Relaxed structures: LuBa2Cu3O6

A uniaxial stress strained LuBa2Cu3O6 along [001]. Positive strain is tensile. The atoms and the rest of the lattice relaxed, so that the only stress is the imposed one.

LuBa2Cu3O6 (P4/mmm), relaxed in r2SCAN (VASP):
{"group": "P4/mmm", "cell": {"a": 3.831, "c": 11.919}, "sites": [["Ba", "2h", 0.5, 0.5, 0.1964], ["Cu", "1a", 0, 0, 0], ["Cu", "2g", 0, 0, 0.3689], ["Lu", "1d", 0.5, 0.5, 0.5], ["O", "2g", 0, 0, 0.1513], ["O", "4i", 0, 0.5, 0.3828]]}

LuBa2Cu3O6 (P4/mmm), relaxed in PBE (VASP):
{"group": "P4/mmm", "cell": {"a": 3.865, "c": 12.111}, "sites": [["Ba", "2h", 0.5, 0.5, 0.1976], ["Cu", "1a", 0, 0, 0], ["Cu", "2g", 0, 0, 0.3703], ["Lu", "1d", 0.5, 0.5, 0.5], ["O", "2g", 0, 0, 0.1499], ["O", "4i", 0, 0.5, 0.3833]]}

LuBa2Cu3O6 (P4/mmm), relaxed in PW91 (SIESTA):
{"group": "P4/mmm", "cell": {"a": 3.873, "c": 12.056}, "sites": [["Ba", "2h", 0.5, 0.5, 0.1984], ["Cu", "1a", 0, 0, 0], ["Cu", "2g", 0, 0, 0.3699], ["Lu", "1d", 0.5, 0.5, 0.5], ["O", "2g", 0, 0, 0.1509], ["O", "4i", 0, 0.5, 0.3832]]}

LuBa2Cu3O6 (P4/mmm), +0.8% uniaxial strain along [001], relaxed in r2SCAN (VASP):
{"group": "P4/mmm", "cell": {"a": 3.827, "c": 12.014}, "sites": [["Ba", "2h", 0.5, 0.5, 0.1968], ["Cu", "1a", 0, 0, 0], ["Cu", "2g", 0, 0, 0.3698], ["Lu", "1d", 0.5, 0.5, 0.5], ["O", "2g", 0, 0, 0.1503], ["O", "4i", 0, 0.5, 0.3835]]}

LuBa2Cu3O6 (P4/mmm), +0.8% uniaxial strain along [001], relaxed in PBE (VASP):
{"group": "P4/mmm", "cell": {"a": 3.861, "c": 12.208}, "sites": [["Ba", "2h", 0.5, 0.5, 0.1979], ["Cu", "1a", 0, 0, 0], ["Cu", "2g", 0, 0, 0.3714], ["Lu", "1d", 0.5, 0.5, 0.5], ["O", "2g", 0, 0, 0.149], ["O", "4i", 0, 0.5, 0.384]]}

LuBa2Cu3O6 (P4/mmm), +0.8% uniaxial strain along [001], relaxed in PW91 (SIESTA):
{"group": "P4/mmm", "cell": {"a": 3.869, "c": 12.153}, "sites": [["Ba", "2h", 0.5, 0.5, 0.1989], ["Cu", "1a", 0, 0, 0], ["Cu", "2g", 0, 0, 0.3708], ["Lu", "1d", 0.5, 0.5, 0.5], ["O", "2g", 0, 0, 0.15], ["O", "4i", 0, 0.5, 0.3839]]}

LuBa2Cu3O6 (P4/mmm), +1.6% uniaxial strain along [001], relaxed in r2SCAN (VASP):
{"group": "P4/mmm", "cell": {"a": 3.823, "c": 12.109}, "sites": [["Ba", "2h", 0.5, 0.5, 0.1972], ["Cu", "1a", 0, 0, 0], ["Cu", "2g", 0, 0, 0.3705], ["Lu", "1d", 0.5, 0.5, 0.5], ["O", "2g", 0, 0, 0.1494], ["O", "4i", 0, 0.5, 0.3841]]}

LuBa2Cu3O6 (P4/mmm), +1.6% uniaxial strain along [001], relaxed in PBE (VASP):
{"group": "P4/mmm", "cell": {"a": 3.857, "c": 12.305}, "sites": [["Ba", "2h", 0.5, 0.5, 0.1982], ["Cu", "1a", 0, 0, 0], ["Cu", "2g", 0, 0, 0.3724], ["Lu", "1d", 0.5, 0.5, 0.5], ["O", "2g", 0, 0, 0.1481], ["O", "4i", 0, 0.5, 0.3846]]}

LuBa2Cu3O6 (P4/mmm), +1.6% uniaxial strain along [001], relaxed in PW91 (SIESTA):
{"group": "P4/mmm", "cell": {"a": 3.866, "c": 12.249}, "sites": [["Ba", "2h", 0.5, 0.5, 0.1993], ["Cu", "1a", 0, 0, 0], ["Cu", "2g", 0, 0, 0.3719], ["Lu", "1d", 0.5, 0.5, 0.5], ["O", "2g", 0, 0, 0.149], ["O", "4i", 0, 0.5, 0.3844]]}

LuBa2Cu3O6 (P4/mmm), +2.4% uniaxial strain along [001], relaxed in r2SCAN (VASP):
{"group": "P4/mmm", "cell": {"a": 3.819, "c": 12.204}, "sites": [["Ba", "2h", 0.5, 0.5, 0.1976], ["Cu", "1a", 0, 0, 0], ["Cu", "2g", 0, 0, 0.3718], ["Lu", "1d", 0.5, 0.5, 0.5], ["O", "2g", 0, 0, 0.1484], ["O", "4i", 0, 0.5, 0.3847]]}

LuBa2Cu3O6 (P4/mmm), +2.4% uniaxial strain along [001], relaxed in PBE (VASP):
{"group": "P4/mmm", "cell": {"a": 3.853, "c": 12.402}, "sites": [["Ba", "2h", 0.5, 0.5, 0.1985], ["Cu", "1a", 0, 0, 0], ["Cu", "2g", 0, 0, 0.3733], ["Lu", "1d", 0.5, 0.5, 0.5], ["O", "2g", 0, 0, 0.1472], ["O", "4i", 0, 0.5, 0.3853]]}

LuBa2Cu3O6 (P4/mmm), +2.4% uniaxial strain along [001], relaxed in PW91 (SIESTA):
{"group": "P4/mmm", "cell": {"a": 3.862, "c": 12.346}, "sites": [["Ba", "2h", 0.5, 0.5, 0.1997], ["Cu", "1a", 0, 0, 0], ["Cu", "2g", 0, 0, 0.3728], ["Lu", "1d", 0.5, 0.5, 0.5], ["O", "2g", 0, 0, 0.1481], ["O", "4i", 0, 0.5, 0.385]]}

LuBa2Cu3O6 (P4/mmm), +2.4% uniaxial strain along [001], other dimensions held, relaxed in r2SCAN (VASP):
{"group": "P4/mmm", "cell": {"a": 3.831, "c": 12.204}, "sites": [["Ba", "2h", 0.5, 0.5, 0.1978], ["Cu", "1a", 0, 0, 0], ["Cu", "2g", 0, 0, 0.3722], ["Lu", "1d", 0.5, 0.5, 0.5], ["O", "2g", 0, 0, 0.1485], ["O", "4i", 0, 0.5, 0.3848]]}

LuBa2Cu3O6 (P4/mmm), +2.4% uniaxial strain along [001], other dimensions held, relaxed in PBE (VASP):
{"group": "P4/mmm", "cell": {"a": 3.865, "c": 12.402}, "sites": [["Ba", "2h", 0.5, 0.5, 0.1988], ["Cu", "1a", 0, 0, 0], ["Cu", "2g", 0, 0, 0.3738], ["Lu", "1d", 0.5, 0.5, 0.5], ["O", "2g", 0, 0, 0.1472], ["O", "4i", 0, 0.5, 0.3853]]}

LuBa2Cu3O6 (P4/mmm), +2.4% uniaxial strain along [001], other dimensions held, relaxed in PW91 (SIESTA):
{"group": "P4/mmm", "cell": {"a": 3.873, "c": 12.346}, "sites": [["Ba", "2h", 0.5, 0.5, 0.1999], ["Cu", "1a", 0, 0, 0], ["Cu", "2g", 0, 0, 0.3733], ["Lu", "1d", 0.5, 0.5, 0.5], ["O", "2g", 0, 0, 0.1481], ["O", "4i", 0, 0.5, 0.385]]}
